Computed properties of CuGaSSe (Ama2)

CuGaSSe was derived from CuGaSSe (I212121; itself made from CuGaSe2 by substitution) by rearranging the Cu and Ga atoms into a pattern of space group Ama2.

GPAW relaxed the cell in PBE, with GPAW's PBE PAW data sets, plane waves to 550 eV, Gaussian smearing of 0.1 eV. A copy was also relaxed with the machine-learned potential PET-OMAD-S.

Computing times, on virtual CPUs of a shared server
Method | k-points | One run
PBE (GPAW) | 5×5×4 | 5.9 min on 8 CPUs
PET-OMAD-S | n/a | under 1 s on 1 CPU
One run is the wall time to compute the 16-atom cell from scratch, at fixed geometry with those k-points, plus any analysis of its bands, orbitals and charges, which differs between methods.

The formation energy's elemental references include the S8 molecule.

Formation energy (eV/atom): PBE gives −0.489, PET-OMAD-S gives −0.492
Volume per atom (Å³): PBE gives 21.16, PET-OMAD-S gives 19.86
Bulk modulus (GPa): PET-OMAD-S gives 72

It has no band gap in PBE.

At 0 K, PET-OMAD-S finds no imaginary vibration in a supercell of 64 atoms. In PBE another ordering, of space group I212121, lies 40 meV/atom lower.

The crystal is orthorhombic (Ama2). Its primitive cell in POSCAR format:
CuGaSSe
1.0
-2.7731 2.7542 -5.5411
-2.7731 2.7542 5.5411
5.5093 5.5471 0
S Cu Ga Se
4 4 4 4
Direct
0.8791 0.3806 0.3726
0.3717 0.8732 0.8726
0.8791 0.3806 0.8751
0.3717 0.8732 0.3751
0.5006 0.7824 0.1238
0.9699 0.2517 0.6238
0.0093 0.743 0.8738
0.0093 0.743 0.3738
0.5124 0.2399 0.3738
0.9722 0.2271 0.1238
0.5252 0.7801 0.6238
0.5124 0.2399 0.8738
0.8729 0.8581 0.1238
0.3654 0.3794 0.6238
0.3729 0.3869 0.1238
0.8942 0.8794 0.6238